Relaxed structures: SrCu2SiS4

In SrCu2SiS4, one Si atom in 4 was replaced by Ge, In or Sb. All runs used one cell of 32 atoms, in which the atoms and the lattice relaxed.

SrCu2SiS4 (I-42m), relaxed in r2SCAN+D3(BJ)-ATM:
{"group": "I-42m", "cell": {"a": 6.202, "c": 8.072}, "sites": [["Cu", "4d", 0, 0.5, 0.25], ["S", "8i", 0.1956, 0.1956, 0.3455], ["Si", "2b", 0, 0, 0.5], ["Sr", "2a", 0, 0, 0]]}

Ge substituting for Si in SrCu2SiS4 (I-42m), 1 in 4, relaxed in r2SCAN:
{"group": "I-4m2", "cell": {"a": 8.799, "c": 16.456}, "sites": [["Cu", "16j", 0.2483, 0.2488, 0.374], ["Ge", "2a", 0, 0, 0], ["S", "8i", 0, 0.1951, 0.5765], ["S", "8i", 0, 0.2011, 0.0807], ["S", "8i", 0, 0.3038, 0.3256], ["S", "8i", 0, 0.3052, 0.8266], ["Si", "2b", 0, 0, 0.5], ["Si", "2c", 0, 0.5, 0.25], ["Si", "2d", 0, 0.5, 0.75], ["Sr", "4e", 0, 0, 0.2494], ["Sr", "4f", 0, 0.5, 0.5006]]}

Ge substituting for Si in SrCu2SiS4 (I-42m), 1 in 4, relaxed in PBEsol:
{"group": "I-4m2", "cell": {"a": 8.698, "c": 16.361}, "sites": [["Cu", "16j", 0.2484, 0.2485, 0.6262], ["Ge", "2a", 0, 0, 0], ["S", "8i", 0, 0.197, 0.5775], ["S", "8i", 0, 0.203, 0.082], ["S", "8i", 0, 0.302, 0.3266], ["S", "8i", 0, 0.3034, 0.8277], ["Si", "2b", 0, 0, 0.5], ["Si", "2c", 0, 0.5, 0.25], ["Si", "2d", 0, 0.5, 0.75], ["Sr", "4e", 0, 0, 0.2492], ["Sr", "4f", 0, 0.5, 0.5003]]}

Ge substituting for Si in SrCu2SiS4 (I-42m), 1 in 4, relaxed in r2SCAN+D3(BJ)-ATM:
{"group": "I-4m2", "cell": {"a": 8.793, "c": 16.2}, "sites": [["Cu", "16j", 0.2485, 0.2487, 0.374], ["Ge", "2a", 0, 0, 0], ["S", "8i", 0, 0.1953, 0.5771], ["S", "8i", 0, 0.2013, 0.0813], ["S", "8i", 0, 0.3038, 0.3263], ["S", "8i", 0, 0.3049, 0.8272], ["Si", "2b", 0, 0, 0.5], ["Si", "2c", 0, 0.5, 0.25], ["Si", "2d", 0, 0.5, 0.75], ["Sr", "4e", 0, 0, 0.2497], ["Sr", "4f", 0, 0.5, 0.5005]]}

Ge substituting for Si in SrCu2SiS4 (I-42m), 1 in 4, relaxed in HSE06:
{"group": "I-4m2", "cell": {"a": 8.85, "c": 16.513}, "sites": [["Cu", "16j", 0.2484, 0.2484, 0.6261], ["Ge", "2a", 0, 0, 0], ["S", "8i", 0, 0.1943, 0.5756], ["S", "8i", 0, 0.2003, 0.0796], ["S", "8i", 0, 0.3047, 0.3247], ["S", "8i", 0, 0.306, 0.8257], ["Si", "2b", 0, 0, 0.5], ["Si", "2c", 0, 0.5, 0.25], ["Si", "2d", 0, 0.5, 0.75], ["Sr", "4e", 0, 0, 0.2494], ["Sr", "4f", 0, 0.5, 0.5007]]}

In substituting for Si in SrCu2SiS4 (I-42m), 1 in 4, spin-polarized, relaxed in r2SCAN:
{"group": "I-4m2", "cell": {"a": 8.894, "c": 16.311}, "sites": [["Cu", "16j", 0.2458, 0.2464, 0.6293], ["In", "2a", 0, 0, 0], ["S", "8i", 0, 0.1945, 0.5769], ["S", "8i", 0, 0.2133, 0.0918], ["S", "8i", 0, 0.3009, 0.3234], ["S", "8i", 0, 0.3078, 0.8281], ["Si", "2b", 0, 0, 0.5], ["Si", "2c", 0, 0.5, 0.25], ["Si", "2d", 0, 0.5, 0.75], ["Sr", "4e", 0, 0, 0.2449], ["Sr", "4f", 0, 0.5, 0.0039]]}

In substituting for Si in SrCu2SiS4 (I-42m), 1 in 4, spin-polarized, relaxed in PBEsol:
{"group": "I-4m2", "cell": {"a": 8.804, "c": 16.102}, "sites": [["Cu", "16j", 0.2447, 0.247, 0.63], ["In", "2a", 0, 0, 0], ["S", "8i", 0, 0.1967, 0.5781], ["S", "8i", 0, 0.2144, 0.0936], ["S", "8i", 0, 0.2993, 0.325], ["S", "8i", 0, 0.3059, 0.8294], ["Si", "2b", 0, 0, 0.5], ["Si", "2c", 0, 0.5, 0.25], ["Si", "2d", 0, 0.5, 0.75], ["Sr", "4e", 0, 0, 0.2454], ["Sr", "4f", 0, 0.5, 0.0044]]}

In substituting for Si in SrCu2SiS4 (I-42m), 1 in 4, spin-polarized, relaxed in r2SCAN+D3(BJ)-ATM:
{"group": "I-4m2", "cell": {"a": 8.892, "c": 16.027}, "sites": [["Cu", "16j", 0.2458, 0.2469, 0.6296], ["In", "2a", 0, 0, 0], ["S", "8i", 0, 0.1947, 0.5777], ["S", "8i", 0, 0.2135, 0.0926], ["S", "8i", 0, 0.3012, 0.3245], ["S", "8i", 0, 0.3073, 0.8287], ["Si", "2b", 0, 0, 0.5], ["Si", "2c", 0, 0.5, 0.25], ["Si", "2d", 0, 0.5, 0.75], ["Sr", "4e", 0, 0, 0.2461], ["Sr", "4f", 0, 0.5, 0.0038]]}

Sb substituting for Si in SrCu2SiS4 (I-42m), 1 in 4, relaxed in r2SCAN:
32
Lattice="6.1521 -6.2584 0.1518 6.149 6.2523 -0.1283 6.1686 -0.2004 8.5328" pbc="T T T"
Si 3.112 3.12 -0.064
Sr 12.295 0.002 0.105
S 4.332 1.896 1.187
S 10.355 1.92 1.223
S 7.973 4.336 1.232
S 8.051 -1.829 1.275
Cu 6.103 -2.908 2.033
Cu 3.024 0.08 2.038
Cu 6.162 3.072 2.037
Cu 9.173 0.044 2.102
S 7.33 -4.727 2.662
S 11.019 -1.259 2.855
S 4.841 -1.204 2.978
S 7.323 1.204 3.058
Sr 9.329 -3.23 4.266
Si 6.139 -0.103 4.272
Sb 12.666 -0.136 4.257
Sr 9.335 2.996 4.314
S 7.341 -1.398 5.482
S 11.014 -5.254 5.732
S 11.075 1.041 5.678
S 13.521 -1.72 6.062
Cu 9.214 -0.251 6.436
Cu 12.34 2.974 6.365
Cu 15.361 -0.295 6.512
Cu 12.289 -3.546 6.664
S 14.146 1.72 7.184
S 10.512 4.135 7.223
S 10.379 -2.121 7.327
S 8.077 1.611 7.273
Sr 12.319 -0.21 8.456
Si 15.324 2.927 8.476

Sb substituting for Si in SrCu2SiS4 (I-42m), 1 in 4, relaxed in PBEsol:
32
Lattice="6.1191 -6.1524 0.1801 6.1179 6.1511 -0.0317 6.2231 -0.1499 8.5162" pbc="T T T"
Si 3.083 3.051 -0.013
Sr 12.229 0.005 0.209
S 4.303 1.823 1.238
S 10.329 1.9 1.337
S 7.933 4.303 1.349
S 7.96 -1.834 1.388
Cu 6.02 -2.882 2.096
Cu 3.027 0.048 2.076
Cu 9.022 0.086 2.117
Cu 6.083 3.068 2.069
S 7.3 -4.677 2.749
S 10.823 -1.213 2.795
S 4.814 -1.179 3.052
S 7.281 1.268 3.066
Sr 9.292 -3.197 4.305
Sb 12.573 -0.282 4.253
Si 6.151 -0.068 4.306
Sr 9.332 2.908 4.442
S 7.392 -1.33 5.52
S 11.15 1.042 5.742
S 11.062 -5.057 5.808
S 13.663 -1.557 6.195
Cu 9.267 -0.202 6.441
Cu 12.381 2.947 6.428
Cu 12.347 -3.356 6.706
Cu 15.463 -0.199 6.659
S 10.444 -2.007 7.316
S 8.115 1.621 7.268
S 14.174 1.746 7.273
S 10.571 4.1 7.266
Sr 12.355 -0.162 8.502
Si 15.349 2.957 8.568
